Relaxed structures: Ag4Br3I

One point defect at a time was put into Ag4Br3I: Br vacancy (site 1 of 2); I vacancy; Br-on-I antisite. The perfect cell has 32 atoms. Its lattice was held, and the atoms relaxed.

Ag4Br3I (I-42m), relaxed in PBEsol (VASP):
{"group": "I-42m", "cell": {"a": 6.218, "c": 12.417}, "sites": [["Ag", "8i", 0.2437, 0.2437, 0.3721], ["Br", "2b", 0, 0, 0.5], ["Br", "4d", 0, 0.5, 0.25], ["I", "2a", 0, 0, 0]]}

Ag4Br3I (I-42m), relaxed in BEEF-vdW (VASP):
{"group": "I-42m", "cell": {"a": 6.51, "c": 13.007}, "sites": [["Ag", "8i", 0.2443, 0.2443, 0.3725], ["Br", "2b", 0, 0, 0.5], ["Br", "4d", 0, 0.5, 0.25], ["I", "2a", 0, 0, 0]]}

A neutral Br vacancy (site 1 of 2) in Ag4Br3I (I-42m), 32-atom cell, relaxed in r2SCAN (VASP):
{"group": "I-4m2", "cell": {"a": 8.949, "c": 25.264}, "sites": [["Ag", "8i", 0, 0.1637, 0.4599], ["Ag", "8i", 0, 0.2444, 0.6876], ["Ag", "8i", 0, 0.2519, 0.9362], ["Ag", "8i", 0, 0.2703, 0.1754], ["Br", "2a", 0, 0, 0], ["Br", "2c", 0, 0.5, 0.25], ["Br", "2d", 0, 0.5, 0.75], ["Br", "16j", 0.2313, 0.2374, 0.3827], ["I", "4e", 0, 0, 0.239], ["I", "4f", 0, 0.5, 0.0055]]}

A neutral Br vacancy (site 1 of 2) in Ag4Br3I (I-42m), 32-atom cell, relaxed in PBEsol (VASP):
{"group": "I-4m2", "cell": {"a": 8.794, "c": 24.834}, "sites": [["Ag", "8i", 0, 0.2345, 0.9273], ["Ag", "8i", 0, 0.2464, 0.6875], ["Ag", "8i", 0, 0.253, 0.4362], ["Ag", "8i", 0, 0.3371, 0.2102], ["Br", "2a", 0, 0, 0], ["Br", "2b", 0, 0, 0.5], ["Br", "2d", 0, 0.5, 0.75], ["Br", "16j", 0.2349, 0.2594, 0.132], ["I", "4e", 0, 0, 0.2432], ["I", "4f", 0, 0.5, 0.5079]]}

A neutral Br vacancy (site 1 of 2) in Ag4Br3I (I-42m), 32-atom cell, relaxed in BEEF-vdW (VASP):
{"group": "I-4m2", "cell": {"a": 9.207, "c": 26.014}, "sites": [["Ag", "8i", 0, 0.2316, 0.9264], ["Ag", "8i", 0, 0.2477, 0.6867], ["Ag", "8i", 0, 0.2555, 0.4378], ["Ag", "8i", 0, 0.3325, 0.209], ["Br", "2a", 0, 0, 0], ["Br", "2b", 0, 0, 0.5], ["Br", "2d", 0, 0.5, 0.75], ["Br", "16j", 0.2323, 0.2624, 0.1326], ["I", "4e", 0, 0, 0.2454], ["I", "4f", 0, 0.5, 0.5102]]}

A neutral I vacancy in Ag4Br3I (I-42m), 32-atom cell, spin-polarized, relaxed in r2SCAN (VASP) (doubtful: the cell, or its vacuum, may be too small for this result):
{"group": "I-4m2", "cell": {"a": 8.949, "c": 25.264}, "sites": [["Ag", "8i", 0, 0.2191, 0.1996], ["Ag", "8i", 0, 0.2685, 0.4428], ["Ag", "8i", 0, 0.2731, 0.67], ["Ag", "8i", 0, 0.3445, 0.8932], ["Br", "4e", 0, 0, 0.27], ["Br", "4f", 0, 0.5, 0.5102], ["Br", "16j", 0.2207, 0.2643, 0.1254], ["I", "2b", 0, 0, 0.5], ["I", "2c", 0, 0.5, 0.25], ["I", "2d", 0, 0.5, 0.75]]}

A neutral I vacancy in Ag4Br3I (I-42m), 32-atom cell, spin-polarized, relaxed in PBEsol (VASP) (doubtful: the cell, or its vacuum, may be too small for this result):
{"group": "I-4m2", "cell": {"a": 8.794, "c": 24.834}, "sites": [["Ag", "8i", 0, 0.2196, 0.1995], ["Ag", "8i", 0, 0.2667, 0.4421], ["Ag", "8i", 0, 0.2732, 0.6704], ["Ag", "8i", 0, 0.3438, 0.8951], ["Br", "4e", 0, 0, 0.2698], ["Br", "4f", 0, 0.5, 0.5091], ["Br", "16j", 0.2216, 0.2637, 0.1258], ["I", "2b", 0, 0, 0.5], ["I", "2c", 0, 0.5, 0.25], ["I", "2d", 0, 0.5, 0.75]]}

A neutral I vacancy in Ag4Br3I (I-42m), 32-atom cell, spin-polarized, relaxed in BEEF-vdW (VASP) (doubtful: the cell, or its vacuum, may be too small for this result):
{"group": "I-4m2", "cell": {"a": 9.207, "c": 26.014}, "sites": [["Ag", "8i", 0, 0.2231, 0.1989], ["Ag", "8i", 0, 0.2617, 0.4404], ["Ag", "8i", 0, 0.2739, 0.6714], ["Ag", "8i", 0, 0.3422, 0.9012], ["Br", "4e", 0, 0, 0.267], ["Br", "4f", 0, 0.5, 0.5055], ["Br", "16j", 0.2264, 0.2598, 0.1258], ["I", "2b", 0, 0, 0.5], ["I", "2c", 0, 0.5, 0.25], ["I", "2d", 0, 0.5, 0.75]]}

A neutral Br-on-I antisite in Ag4Br3I (I-42m), 32-atom cell, relaxed in r2SCAN (VASP):
{"group": "I-4m2", "cell": {"a": 8.949, "c": 25.264}, "sites": [["Ag", "8i", 0, 0.2392, 0.1875], ["Ag", "8i", 0, 0.2476, 0.6832], ["Ag", "8i", 0, 0.2518, 0.9398], ["Ag", "8i", 0, 0.2552, 0.4347], ["Br", "2a", 0, 0, 0], ["Br", "4e", 0, 0, 0.2536], ["Br", "4f", 0, 0.5, 0.001], ["Br", "16j", 0.2457, 0.2461, 0.8761], ["I", "2b", 0, 0, 0.5], ["I", "2c", 0, 0.5, 0.25], ["I", "2d", 0, 0.5, 0.75]]}

A neutral Br-on-I antisite in Ag4Br3I (I-42m), 32-atom cell, relaxed in PBEsol (VASP):
{"group": "I-4m2", "cell": {"a": 8.794, "c": 24.834}, "sites": [["Ag", "8i", 0, 0.2406, 0.1873], ["Ag", "8i", 0, 0.2474, 0.6838], ["Ag", "8i", 0, 0.2515, 0.9395], ["Ag", "8i", 0, 0.255, 0.4351], ["Br", "2a", 0, 0, 0], ["Br", "4e", 0, 0, 0.2529], ["Br", "4f", 0, 0.5, 0.0008], ["Br", "16j", 0.2462, 0.2468, 0.8761], ["I", "2b", 0, 0, 0.5], ["I", "2c", 0, 0.5, 0.25], ["I", "2d", 0, 0.5, 0.75]]}

A neutral Br-on-I antisite in Ag4Br3I (I-42m), 32-atom cell, relaxed in BEEF-vdW (VASP):
{"group": "I-4m2", "cell": {"a": 9.207, "c": 26.014}, "sites": [["Ag", "8i", 0, 0.2414, 0.1873], ["Ag", "8i", 0, 0.2475, 0.6842], ["Ag", "8i", 0, 0.251, 0.9392], ["Ag", "8i", 0, 0.2551, 0.4356], ["Br", "2a", 0, 0, 0], ["Br", "4e", 0, 0, 0.2526], ["Br", "4f", 0, 0.5, 0.0004], ["Br", "16j", 0.2468, 0.2471, 0.876], ["I", "2b", 0, 0, 0.5], ["I", "2c", 0, 0.5, 0.25], ["I", "2d", 0, 0.5, 0.75]]}
